Relaxed structures: Al2Se5

A uniaxial stress strained Al2Se5 along [010]. Positive strain is tensile. The atoms and the rest of the lattice relaxed, so that the only stress is the imposed one.

Al2Se5 (C2/m), relaxed in optB88-vdW (VASP):
{"group": "C2/m", "cell": {"a": 12.76, "b": 3.819, "c": 9.057, "beta": 126.36}, "sites": [["Al", "4i", 0.125, 0.5, 0.3947], ["Se", "2a", 0, 0, 0], ["Se", "4i", 0.0864, 0.5, 0.8841], ["Se", "4i", 0.1793, 0, 0.6009]]}

Al2Se5 (C2/m), relaxed in SCAN+rVV10 (VASP):
{"group": "C2/m", "cell": {"a": 12.787, "b": 3.774, "c": 9.051, "beta": 126.72}, "sites": [["Al", "4i", 0.1266, 0.5, 0.3945], ["Se", "2a", 0, 0, 0], ["Se", "4i", 0.0828, 0.5, 0.8839], ["Se", "4i", 0.1791, 0, 0.5981]]}

Al2Se5 (C2/m), relaxed in HSE06+D3(BJ) (our DFT code):
{"group": "C2/m", "cell": {"a": 12.402, "b": 3.725, "c": 8.72, "beta": 126.02}, "sites": [["Al", "4i", 0.1249, 0.5, 0.3939], ["Se", "2a", 0, 0, 0], ["Se", "4i", 0.0893, 0.5, 0.8871], ["Se", "4i", 0.1786, 0, 0.605]]}

Al2Se5 (C2/m), relaxed in LDA (CP2K):
{"group": "C2/m", "cell": {"a": 12.508, "b": 3.74, "c": 8.774, "beta": 126.33}, "sites": [["Al", "4i", 0.1252, 0.5, 0.3925], ["Se", "2a", 0, 0, 0], ["Se", "4i", 0.0896, 0.5, 0.8884], ["Se", "4i", 0.1785, 0, 0.603]]}

Al2Se5 (C2/m), -1% uniaxial strain along [010], relaxed in r2SCAN+D3(BJ) (our DFT code):
{"group": "C2/m", "cell": {"a": 12.784, "b": 3.737, "c": 9.056, "beta": 126.66}, "sites": [["Al", "4i", 0.1266, 0.5, 0.3945], ["Se", "2a", 0, 0, 0], ["Se", "4i", 0.083, 0.5, 0.8826], ["Se", "4i", 0.1796, 0, 0.5996]]}

Al2Se5 (C2/m), -1% uniaxial strain along [010], relaxed in rVV10 (our DFT code):
{"group": "C2/m", "cell": {"a": 12.723, "b": 3.808, "c": 9.153, "beta": 126.13}, "sites": [["Al", "4i", 0.1242, 0.5, 0.3958], ["Se", "2a", 0, 0, 0], ["Se", "4i", 0.0866, 0.5, 0.8824], ["Se", "4i", 0.1791, 0, 0.6015]]}

Al2Se5 (C2/m), -1% uniaxial strain along [010], relaxed in optB88-vdW (VASP):
{"group": "C2/m", "cell": {"a": 12.782, "b": 3.781, "c": 9.104, "beta": 126.47}, "sites": [["Al", "4i", 0.1248, 0.5, 0.3942], ["Se", "2a", 0, 0, 0], ["Se", "4i", 0.0865, 0.5, 0.8838], ["Se", "4i", 0.1796, 0, 0.6012]]}

Al2Se5 (C2/m), -1% uniaxial strain along [010], relaxed in SCAN+rVV10 (VASP):
{"group": "C2/m", "cell": {"a": 12.811, "b": 3.736, "c": 9.094, "beta": 126.82}, "sites": [["Al", "4i", 0.1264, 0.5, 0.394], ["Se", "2a", 0, 0, 0], ["Se", "4i", 0.0829, 0.5, 0.8835], ["Se", "4i", 0.1795, 0, 0.5988]]}

Al2Se5 (C2/m), -1% uniaxial strain along [010], relaxed in r2SCAN+rVV10 (VASP):
{"group": "C2/m", "cell": {"a": 12.779, "b": 3.741, "c": 9.055, "beta": 126.64}, "sites": [["Al", "4i", 0.1265, 0.5, 0.3946], ["Se", "2a", 0, 0, 0], ["Se", "4i", 0.0834, 0.5, 0.8827], ["Se", "4i", 0.1797, 0, 0.6]]}

Al2Se5 (C2/m), -1% uniaxial strain along [010], relaxed in HSE06+D3(BJ) (our DFT code):
{"group": "C2/m", "cell": {"a": 12.427, "b": 3.688, "c": 8.755, "beta": 126.14}, "sites": [["Al", "4i", 0.1247, 0.5, 0.3933], ["Se", "2a", 0, 0, 0], ["Se", "4i", 0.0895, 0.5, 0.8868], ["Se", "4i", 0.1791, 0, 0.6057]]}

Al2Se5 (C2/m), -1% uniaxial strain along [010], relaxed in LDA (CP2K):
{"group": "C2/m", "cell": {"a": 12.541, "b": 3.703, "c": 8.819, "beta": 126.49}, "sites": [["Al", "4i", 0.125, 0.5, 0.3917], ["Se", "2a", 0, 0, 0], ["Se", "4i", 0.0899, 0.5, 0.8884], ["Se", "4i", 0.1788, 0, 0.6032]]}

Al2Se5 (C2/m), -2% uniaxial strain along [010], relaxed in r2SCAN+D3(BJ) (our DFT code):
{"group": "C2/m", "cell": {"a": 12.804, "b": 3.699, "c": 9.1, "beta": 126.77}, "sites": [["Al", "4i", 0.1264, 0.5, 0.3939], ["Se", "2a", 0, 0, 0], ["Se", "4i", 0.0832, 0.5, 0.8824], ["Se", "4i", 0.18, 0, 0.6001]]}

Al2Se5 (C2/m), -2% uniaxial strain along [010], relaxed in rVV10 (our DFT code):
{"group": "C2/m", "cell": {"a": 12.743, "b": 3.77, "c": 9.202, "beta": 126.25}, "sites": [["Al", "4i", 0.124, 0.5, 0.3953], ["Se", "2a", 0, 0, 0], ["Se", "4i", 0.0867, 0.5, 0.8821], ["Se", "4i", 0.1794, 0, 0.6018]]}

Al2Se5 (C2/m), -2% uniaxial strain along [010], relaxed in optB88-vdW (VASP):
{"group": "C2/m", "cell": {"a": 12.808, "b": 3.743, "c": 9.15, "beta": 126.59}, "sites": [["Al", "4i", 0.1246, 0.5, 0.3937], ["Se", "2a", 0, 0, 0], ["Se", "4i", 0.0866, 0.5, 0.8836], ["Se", "4i", 0.18, 0, 0.6016]]}

Al2Se5 (C2/m), -2% uniaxial strain along [010], relaxed in SCAN+rVV10 (VASP):
{"group": "C2/m", "cell": {"a": 12.833, "b": 3.699, "c": 9.133, "beta": 126.9}, "sites": [["Al", "4i", 0.1263, 0.5, 0.3938], ["Se", "2a", 0, 0, 0], ["Se", "4i", 0.0829, 0.5, 0.8829], ["Se", "4i", 0.1801, 0, 0.5996]]}

Al2Se5 (C2/m), -2% uniaxial strain along [010], relaxed in r2SCAN+rVV10 (VASP):
{"group": "C2/m", "cell": {"a": 12.802, "b": 3.704, "c": 9.1, "beta": 126.75}, "sites": [["Al", "4i", 0.1263, 0.5, 0.3941], ["Se", "2a", 0, 0, 0], ["Se", "4i", 0.0835, 0.5, 0.8824], ["Se", "4i", 0.1801, 0, 0.6005]]}

Al2Se5 (C2/m), -2% uniaxial strain along [010], relaxed in HSE06+D3(BJ) (our DFT code):
{"group": "C2/m", "cell": {"a": 12.455, "b": 3.651, "c": 8.801, "beta": 126.31}, "sites": [["Al", "4i", 0.1245, 0.5, 0.3924], ["Se", "2a", 0, 0, 0], ["Se", "4i", 0.0899, 0.5, 0.887], ["Se", "4i", 0.1794, 0, 0.6059]]}

Al2Se5 (C2/m), -2% uniaxial strain along [010], relaxed in LDA (CP2K):
{"group": "C2/m", "cell": {"a": 12.574, "b": 3.665, "c": 8.862, "beta": 126.65}, "sites": [["Al", "4i", 0.1248, 0.5, 0.3909], ["Se", "2a", 0, 0, 0], ["Se", "4i", 0.0902, 0.5, 0.8884], ["Se", "4i", 0.1792, 0, 0.6035]]}

Al2Se5 (C2/m), -3% uniaxial strain along [010], relaxed in r2SCAN+D3(BJ) (our DFT code):
{"group": "C2/m", "cell": {"a": 12.822, "b": 3.661, "c": 9.143, "beta": 126.86}, "sites": [["Al", "4i", 0.1262, 0.5, 0.3935], ["Se", "2a", 0, 0, 0], ["Se", "4i", 0.0833, 0.5, 0.882], ["Se", "4i", 0.1803, 0, 0.6006]]}

Al2Se5 (C2/m), -3% uniaxial strain along [010], relaxed in rVV10 (our DFT code):
{"group": "C2/m", "cell": {"a": 12.765, "b": 3.731, "c": 9.252, "beta": 126.35}, "sites": [["Al", "4i", 0.1238, 0.5, 0.3949], ["Se", "2a", 0, 0, 0], ["Se", "4i", 0.0867, 0.5, 0.8818], ["Se", "4i", 0.1797, 0, 0.6021]]}

Al2Se5 (C2/m), -3% uniaxial strain along [010], relaxed in optB88-vdW (VASP):
{"group": "C2/m", "cell": {"a": 12.832, "b": 3.705, "c": 9.196, "beta": 126.71}, "sites": [["Al", "4i", 0.1245, 0.5, 0.3932], ["Se", "2a", 0, 0, 0], ["Se", "4i", 0.0867, 0.5, 0.8833], ["Se", "4i", 0.1804, 0, 0.6021]]}

Al2Se5 (C2/m), -3% uniaxial strain along [010], relaxed in SCAN+rVV10 (VASP):
{"group": "C2/m", "cell": {"a": 12.852, "b": 3.661, "c": 9.173, "beta": 126.97}, "sites": [["Al", "4i", 0.1262, 0.5, 0.3935], ["Se", "2a", 0, 0, 0], ["Se", "4i", 0.0829, 0.5, 0.8823], ["Se", "4i", 0.1806, 0, 0.6004]]}

Al2Se5 (C2/m), -3% uniaxial strain along [010], relaxed in r2SCAN+rVV10 (VASP):
{"group": "C2/m", "cell": {"a": 12.824, "b": 3.666, "c": 9.144, "beta": 126.84}, "sites": [["Al", "4i", 0.1261, 0.5, 0.3936], ["Se", "2a", 0, 0, 0], ["Se", "4i", 0.0836, 0.5, 0.8821], ["Se", "4i", 0.1805, 0, 0.6011]]}

Al2Se5 (C2/m), -3% uniaxial strain along [010], relaxed in HSE06+D3(BJ) (our DFT code):
{"group": "C2/m", "cell": {"a": 12.478, "b": 3.613, "c": 8.837, "beta": 126.41}, "sites": [["Al", "4i", 0.1243, 0.5, 0.3918], ["Se", "2a", 0, 0, 0], ["Se", "4i", 0.0901, 0.5, 0.8867], ["Se", "4i", 0.1798, 0, 0.6064]]}

Al2Se5 (C2/m), -3% uniaxial strain along [010], relaxed in LDA (CP2K):
{"group": "C2/m", "cell": {"a": 12.607, "b": 3.628, "c": 8.904, "beta": 126.81}, "sites": [["Al", "4i", 0.1247, 0.5, 0.3902], ["Se", "2a", 0, 0, 0], ["Se", "4i", 0.0904, 0.5, 0.8884], ["Se", "4i", 0.1795, 0, 0.6038]]}

Al2Se5 (C2/m), -3% uniaxial strain along [010], other dimensions held, relaxed in r2SCAN+D3(BJ) (our DFT code):
{"group": "C2/m", "cell": {"a": 12.763, "b": 3.661, "c": 9.012, "beta": 126.54}, "sites": [["Al", "4i", 0.1263, 0.5, 0.3941], ["Se", "2a", 0, 0, 0], ["Se", "4i", 0.0844, 0.5, 0.8813], ["Se", "4i", 0.1811, 0, 0.6037]]}

Al2Se5 (C2/m), -3% uniaxial strain along [010], other dimensions held, relaxed in rVV10 (our DFT code):
{"group": "C2/m", "cell": {"a": 12.7, "b": 3.731, "c": 9.103, "beta": 126.01}, "sites": [["Al", "4i", 0.1239, 0.5, 0.3957], ["Se", "2a", 0, 0, 0], ["Se", "4i", 0.0879, 0.5, 0.881], ["Se", "4i", 0.1806, 0, 0.6056]]}

Al2Se5 (C2/m), -3% uniaxial strain along [010], other dimensions held, relaxed in optB88-vdW (VASP):
{"group": "C2/m", "cell": {"a": 12.757, "b": 3.705, "c": 9.058, "beta": 126.35}, "sites": [["Al", "4i", 0.1245, 0.5, 0.3938], ["Se", "2a", 0, 0, 0], ["Se", "4i", 0.0879, 0.5, 0.8825], ["Se", "4i", 0.181, 0, 0.6051]]}

Al2Se5 (C2/m), -3% uniaxial strain along [010], other dimensions held, relaxed in SCAN+rVV10 (VASP):
{"group": "C2/m", "cell": {"a": 12.787, "b": 3.661, "c": 9.054, "beta": 126.73}, "sites": [["Al", "4i", 0.1261, 0.5, 0.3942], ["Se", "2a", 0, 0, 0], ["Se", "4i", 0.0842, 0.5, 0.8819], ["Se", "4i", 0.1814, 0, 0.6034]]}

Al2Se5 (C2/m), -3% uniaxial strain along [010], other dimensions held, relaxed in r2SCAN+rVV10 (VASP):
{"group": "C2/m", "cell": {"a": 12.757, "b": 3.666, "c": 9.01, "beta": 126.52}, "sites": [["Al", "4i", 0.1262, 0.5, 0.3943], ["Se", "2a", 0, 0, 0], ["Se", "4i", 0.0847, 0.5, 0.8813], ["Se", "4i", 0.1812, 0, 0.6042]]}

Al2Se5 (C2/m), -3% uniaxial strain along [010], other dimensions held, relaxed in HSE06+D3(BJ) (our DFT code):
{"group": "C2/m", "cell": {"a": 12.406, "b": 3.613, "c": 8.721, "beta": 126.04}, "sites": [["Al", "4i", 0.1243, 0.5, 0.3922], ["Se", "2a", 0, 0, 0], ["Se", "4i", 0.0911, 0.5, 0.8859], ["Se", "4i", 0.18, 0, 0.6088]]}

Al2Se5 (C2/m), -3% uniaxial strain along [010], other dimensions held, relaxed in LDA (CP2K):
{"group": "C2/m", "cell": {"a": 12.509, "b": 3.628, "c": 8.776, "beta": 126.32}, "sites": [["Al", "4i", 0.1246, 0.5, 0.3909], ["Se", "2a", 0, 0, 0], ["Se", "4i", 0.0914, 0.5, 0.887], ["Se", "4i", 0.1797, 0, 0.6066]]}
